Tetragonal Ba2Cu2MnO2Se2 from first principles

Ba2Cu2MnO2Se2 was modelled from Ba2Cu2CoO2S2 (I4/mmm) by replacing S by Se, then replacing Co by Mn.

How was it computed?
We optimised the atoms and lattice with plane-wave PBEsol in our DFT code, keeping the symmetry. We then ran the hybrid HSE06 (our DFT code) on the result. For comparison we relaxed it with the machine-learned potential SevenNet-l3i5.

Computing times, on virtual CPUs of a shared AMD EPYC server
Method | k-points | One run
PBEsol (our DFT code) | 8×8×8 | 2.1 min on 1 CPU
MS1 (VASP) | 8×8×8 | not given
r2SCAN (VASP) | 8×8×8 | not given
HSE06 (our DFT code) | 8×8×8 | 63 s on 16 CPUs
HSE06 (VASP) | 8×8×8 | not given
SevenNet-l3i5 | n/a | under 1 s on 1 CPU
PBEsol+DMFT (w2dynamics) | 8×8×8 | not given
One run is the wall time to compute the 9-atom cell from scratch, at fixed geometry with those k-points, plus any analysis of its bands, orbitals and charges, which differs between methods. HSE06 (VASP) takes its exact exchange from every second k-point along each axis. DMFT's k-points and times are for primitive cells, which can have fewer atoms, and one run covers its bands and all the iterations of its loop.

The formation energy's elemental references include antiferromagnetic fcc Mn. HSE06 tends to make a metal's bands too wide and its moments too large, so a GGA is often nearer to measurement. The density of states is a broadened average over interpolated bands, and can be 20% or more from the value at the Fermi level itself. Bulk Ba2Cu2MnO2Se2 was computed with parallel spins. At its relaxed geometry under PBEsol, the lower of two antiparallel starts ends about 20 meV per magnetic atom higher, and no other order was tried.

What does the calculation predict?
Formation energy (eV/atom): PBEsol gives −1.429
Spin moment per atom (μB): PBEsol gives 0.47, HSE06 gives 0.55
Volume per atom (Å³): PBEsol gives 17.88, SevenNet-l3i5 gives 19.14
Density of states at E_F (states/eV per atom): PBEsol gives 0.31, HSE06 gives 0.03

It has no band gap in PBEsol, and the states at the Fermi level are mainly Mn d. It has none in HSE06 either. Dynamical mean-field theory (PBEsol+DMFT in w2dynamics; U = 6.8 eV and J = 0.76 eV on Mn d; a static U of 8 eV on O p and 3 eV on Se p) describes the paramagnet at 600 K. Such results depend on U and J, and a gap is typically 0.6 eV off. The paramagnet is an insulator, whose states are 7% Mn d just below the gap and 72% just above. It has a gap of about 1.4 eV and unscreened d moments of up to 4.7 μB.

What is known of its stability?
At 0 K, PBEsol finds no imaginary vibration at the zone centre, though SevenNet-l3i5 finds a vibration that is very soft or unstable.

Where are the atoms?
The crystal is tetragonal (I4/mmm). Its primitive cell in POSCAR format:
Ba2Cu2MnO2Se2
1.0
-4.0605 0 0
0 -4.0605 0
-2.0303 -2.0303 9.7605
O Se Mn Cu Ba
2 2 1 2 2
Direct
0 0.5 0
0.5 0 0
0.8232 0.8232 0.3536
0.1768 0.1768 0.6464
0 0 0
0.75 0.25 0.5
0.25 0.75 0.5
0.5938 0.5938 0.8124
0.4062 0.4062 0.1876